Relaxed structures: In4GaN5

In In4GaN5, every In atom was replaced by Al or Sc. Each began in the structure of In4GaN5, and the atoms and the lattice relaxed within its symmetry.

In4GaN5 (I-4m2), relaxed in r2SCAN (VASP):
{"group": "I-4m2", "cell": {"a": 3.459, "c": 24.628}, "sites": [["Ga", "2a", 0, 0, 0], ["In", "4e", 0, 0, 0.1977], ["In", "4e", 0, 0, 0.4067], ["N", "2d", 0, 0.5, 0.75], ["N", "4f", 0, 0.5, 0.1455], ["N", "4f", 0, 0.5, 0.5409]]}

In4GaN5 (I-4m2), relaxed in PBEsol (VASP):
{"group": "I-4m2", "cell": {"a": 3.449, "c": 24.563}, "sites": [["Ga", "2a", 0, 0, 0], ["In", "4e", 0, 0, 0.1978], ["In", "4e", 0, 0, 0.4067], ["N", "2d", 0, 0.5, 0.75], ["N", "4f", 0, 0.5, 0.1455], ["N", "4f", 0, 0.5, 0.5409]]}

In4GaN5 (I-4m2), relaxed in OFR2 (VASP):
{"group": "I-4m2", "cell": {"a": 3.455, "c": 24.608}, "sites": [["Ga", "2a", 0, 0, 0], ["In", "4e", 0, 0, 0.1977], ["In", "4e", 0, 0, 0.4067], ["N", "2d", 0, 0.5, 0.75], ["N", "4f", 0, 0.5, 0.1455], ["N", "4f", 0, 0.5, 0.5408]]}

Al4GaN5 (I-4m2), relaxed in PBEsol (VASP):
{"group": "I-4m2", "cell": {"a": 3.115, "c": 21.966}, "sites": [["Al", "4e", 0, 0, 0.2005], ["Al", "4e", 0, 0, 0.3983], ["Ga", "2a", 0, 0, 0], ["N", "2d", 0, 0.5, 0.75], ["N", "4f", 0, 0.5, 0.1511], ["N", "4f", 0, 0.5, 0.5528]]}

Al4GaN5 (I-4m2), relaxed in OFR2 (VASP):
{"group": "I-4m2", "cell": {"a": 3.116, "c": 21.978}, "sites": [["Al", "4e", 0, 0, 0.2005], ["Al", "4e", 0, 0, 0.3983], ["Ga", "2a", 0, 0, 0], ["N", "2d", 0, 0.5, 0.75], ["N", "4f", 0, 0.5, 0.1511], ["N", "4f", 0, 0.5, 0.5529]]}

Sc4GaN5 (I-4m2), relaxed in PBEsol (VASP):
{"group": "I-4m2", "cell": {"a": 3.376, "c": 23.951}, "sites": [["Ga", "2a", 0, 0, 0], ["N", "2d", 0, 0.5, 0.75], ["N", "4f", 0, 0.5, 0.1467], ["N", "4f", 0, 0.5, 0.5445], ["Sc", "4e", 0, 0, 0.1983], ["Sc", "4e", 0, 0, 0.4047]]}

Sc4GaN5 (I-4m2), relaxed in OFR2 (VASP):
{"group": "I-4m2", "cell": {"a": 3.385, "c": 23.975}, "sites": [["Ga", "2a", 0, 0, 0], ["N", "2d", 0, 0.5, 0.75], ["N", "4f", 0, 0.5, 0.1466], ["N", "4f", 0, 0.5, 0.5444], ["Sc", "4e", 0, 0, 0.1983], ["Sc", "4e", 0, 0, 0.4049]]}

Sc4GaN5 (I-4m2), held on the lattice of In4GaN5, relaxed in r2SCAN (VASP):
{"group": "I-4m2", "cell": {"a": 3.459, "c": 24.628}, "sites": [["Ga", "2a", 0, 0, 0], ["N", "2d", 0, 0.5, 0.75], ["N", "4f", 0, 0.5, 0.1466], ["N", "4f", 0, 0.5, 0.5445], ["Sc", "4e", 0, 0, 0.1983], ["Sc", "4e", 0, 0, 0.4049]]}

Sc4GaN5 (I-4m2), held on the lattice of In4GaN5, relaxed in PBEsol (VASP):
{"group": "I-4m2", "cell": {"a": 3.449, "c": 24.564}, "sites": [["Ga", "2a", 0, 0, 0], ["N", "2d", 0, 0.5, 0.75], ["N", "4f", 0, 0.5, 0.1469], ["N", "4f", 0, 0.5, 0.545], ["Sc", "4e", 0, 0, 0.1984], ["Sc", "4e", 0, 0, 0.4044]]}

Sc4GaN5 (I-4m2), held on the lattice of In4GaN5, relaxed in OFR2 (VASP):
{"group": "I-4m2", "cell": {"a": 3.454, "c": 24.607}, "sites": [["Ga", "2a", 0, 0, 0], ["N", "2d", 0, 0.5, 0.75], ["N", "4f", 0, 0.5, 0.1468], ["N", "4f", 0, 0.5, 0.545], ["Sc", "4e", 0, 0, 0.1984], ["Sc", "4e", 0, 0, 0.4046]]}
